Relaxed structures: Ca2Pd6As3

Films of Ca2Pd6As3 with (10-10) faces were cut to different thicknesses. Each has the bulk's composition, and bare surfaces. Indices refer to the conventional cell of the ordered crystal (P-62m). The in-plane lattice was held at the bulk's, and all atoms relaxed.

Ca2Pd6As3 (P-62m), relaxed in PBEsol:
{"group": "P-62m", "cell": {"a": 7.294, "c": 4.305}, "sites": [["As", "3g", 0, 0.3747, 0.5], ["Ca", "2c", "1/3", "2/3", 0], ["Pd", "3f", 0, 0.2133, 0], ["Pd", "3g", 0, 0.7095, 0.5]]}

The (10-10) surface of Ca2Pd6As3 (P-62m), 6.3 Å film, relaxed in r2SCAN:
11
Lattice="4.3538 0 0 0 7.3499 0 0 0 17.7333" pbc="T T F"
As 2.177 2.297 6.456
Ca 0 0.071 6.889
Pd 2.177 4.616 7.284
Pd 0 2.902 7.474
Pd 2.177 1.568 8.867
Pd 0 5.252 8.867
As 2.177 6.482 8.867
Pd 0 2.902 10.26
Pd 2.177 4.616 10.45
Ca 0 0.071 10.844
As 2.177 2.297 11.277

The (10-10) surface of Ca2Pd6As3 (P-62m), 6.3 Å film, relaxed in PBEsol:
11
Lattice="4.3046 0 0 0 7.2939 0 0 0 17.7333" pbc="T T F"
As 2.152 2.28 6.445
Ca 0 0.055 6.895
Pd 2.152 4.57 7.312
Pd 0 2.873 7.486
Pd 2.152 1.6 8.867
Pd 0 5.208 8.867
As 2.152 6.459 8.867
Pd 0 2.873 10.247
Pd 2.152 4.57 10.421
Ca 0 0.055 10.838
As 2.152 2.28 11.289

The (10-10) surface of Ca2Pd6As3 (P-62m), 12.6 Å film, relaxed in r2SCAN:
22
Lattice="4.3538 0 0 0 7.3499 0 0 0 24.0499" pbc="T T F"
As 2.177 2.264 6.349
Ca 0 0.06 6.915
Pd 0 2.926 7.3
Pd 2.177 4.52 7.438
Pd 2.177 1.558 8.73
Pd 0 5.274 8.881
As 2.177 6.465 8.937
Pd 0 2.823 10.037
Pd 2.177 4.8 10.78
Ca 0 0.027 11.067
As 2.177 2.357 11.155
As 2.177 6.032 12.895
Ca 0 3.702 12.983
Pd 2.177 1.125 13.27
Pd 0 6.498 14.013
As 2.177 2.79 15.113
Pd 0 1.599 15.169
Pd 2.177 5.233 15.32
Pd 2.177 0.845 16.612
Pd 0 6.601 16.75
Ca 0 3.735 17.135
As 2.177 5.938 17.701

The (10-10) surface of Ca2Pd6As3 (P-62m), 12.6 Å film, relaxed in PBEsol:
22
Lattice="4.3046 0 0 0 7.2939 0 0 0 24.0499" pbc="T T F"
As 2.152 2.266 6.369
Ca 0 0.043 6.956
Pd 0 2.903 7.345
Pd 2.152 4.491 7.483
Pd 2.152 1.56 8.744
Pd 0 5.229 8.922
As 2.152 6.432 8.969
Pd 0 2.805 10.052
Pd 2.152 4.751 10.78
Ca 0 0.021 11.08
As 2.152 2.323 11.163
As 2.152 5.97 12.887
Ca 0 3.668 12.97
Pd 2.152 1.104 13.27
Pd 0 6.452 13.998
Pd 0 1.582 15.128
As 2.152 2.785 15.081
Pd 2.152 5.207 15.306
Pd 2.152 0.844 16.567
Pd 0 6.55 16.705
Ca 0 3.69 17.094
As 2.152 5.913 17.681

The (10-10) surface of Ca2Pd6As3 (P-62m), 18.9 Å film, relaxed in r2SCAN:
33
Lattice="4.3538 0 0 0 7.3499 0 0 0 30.3666" pbc="T T F"
As 2.177 2.209 6.369
Ca 0 0.018 6.861
Pd 0 2.876 7.302
Pd 2.177 4.489 7.371
Pd 2.177 1.524 8.762
Pd 0 5.237 8.822
As 2.177 6.428 8.869
Pd 0 2.826 10.061
Pd 2.177 4.779 10.732
Ca 0 0.024 10.948
As 2.177 2.345 11.176
As 2.177 6.034 12.823
Ca 0 3.712 12.998
Pd 2.177 1.134 13.328
Pd 0 6.624 13.825
Pd 0 1.651 15.183
As 2.177 2.808 15.183
Pd 2.177 5.265 15.183
Pd 0 6.624 16.541
Pd 2.177 1.134 17.038
Ca 0 3.712 17.368
As 2.177 6.034 17.544
As 2.177 2.345 19.191
Ca 0 0.024 19.419
Pd 2.177 4.779 19.634
Pd 0 2.826 20.306
Pd 0 5.237 21.545
As 2.177 6.428 21.498
Pd 2.177 1.524 21.605
Pd 2.177 4.489 22.995
Pd 0 2.876 23.065
Ca 0 0.018 23.506
As 2.177 2.209 23.997

The (10-10) surface of Ca2Pd6As3 (P-62m), 18.9 Å film, relaxed in PBEsol:
33
Lattice="4.3046 0 0 0 7.2939 0 0 0 30.3666" pbc="T T F"
As 2.152 2.203 6.417
Ca 0 0.004 6.919
Pd 0 2.853 7.377
Pd 2.152 4.463 7.429
Pd 2.152 1.532 8.806
Pd 0 5.194 8.881
As 2.152 6.397 8.915
Pd 0 2.815 10.101
Pd 2.152 4.732 10.747
Ca 0 0.023 10.981
As 2.152 2.316 11.212
As 2.152 5.978 12.827
Ca 0 3.679 13.016
Pd 2.152 1.117 13.349
Pd 0 6.571 13.841
Pd 0 1.625 15.183
As 2.152 2.794 15.183
Pd 2.152 5.234 15.183
Pd 0 6.571 16.526
Pd 2.152 1.117 17.018
Ca 0 3.679 17.35
As 2.152 5.978 17.54
As 2.152 2.316 19.155
Ca 0 0.023 19.385
Pd 2.152 4.732 19.62
Pd 0 2.815 20.265
Pd 0 5.194 21.485
As 2.152 6.397 21.452
Pd 2.152 1.532 21.56
Pd 2.152 4.463 22.938
Pd 0 2.853 22.99
Ca 0 0.004 23.448
As 2.152 2.203 23.95
